Relaxed structures: TiC

In TiC, a fraction x of the Ti atoms was replaced by Nb. Every composition used one cell of 6 atoms with 3 of these sites, and the atoms and the lattice relaxed.

TiC (I4/mmm), relaxed in PBEsol (VASP):
{"group": "I4/mmm", "cell": {"a": 3.037, "c": 4.295}, "sites": [["C", "2b", 0, 0, 0.5], ["Ti", "2a", 0, 0, 0]]}

Ti2NbC3 (Immm), relaxed in PBEsol (VASP):
{"group": "Immm", "cell": {"a": 3.078, "b": 4.348, "c": 9.229}, "sites": [["C", "2d", 0, 0.5, 0], ["C", "4j", 0, 0.5, 0.3301], ["Nb", "2a", 0, 0, 0], ["Ti", "4i", 0, 0, 0.3324]]}

TiNb2C3 (Immm), relaxed in PBEsol (VASP):
{"group": "Immm", "cell": {"a": 3.115, "b": 4.397, "c": 9.337}, "sites": [["C", "2c", 0, 0, 0.5], ["C", "4i", 0, 0, 0.1629], ["Nb", "4j", 0, 0.5, 0.1654], ["Ti", "2b", 0, 0.5, 0.5]]}
